Relaxed structures: Au2PbSb2

In Au2PbSb2, every Sb atom was replaced by P or Bi. Each began in the structure of Au2PbSb2, and the atoms and the lattice relaxed within its symmetry.

Au2PbBi2 (Cmcm), held on the lattice of Au2PbSb2, relaxed in PBE:
{"group": "Cmcm", "cell": {"a": 3.918, "b": 12.508, "c": 13.07}, "sites": [["Au", "4a", 0, 0, 0], ["Au", "4c", 0, 0.3473, 0.25], ["Bi", "8f", 0, 0.2019, 0.0847], ["Pb", "4c", 0, 0.4337, 0.75]]}
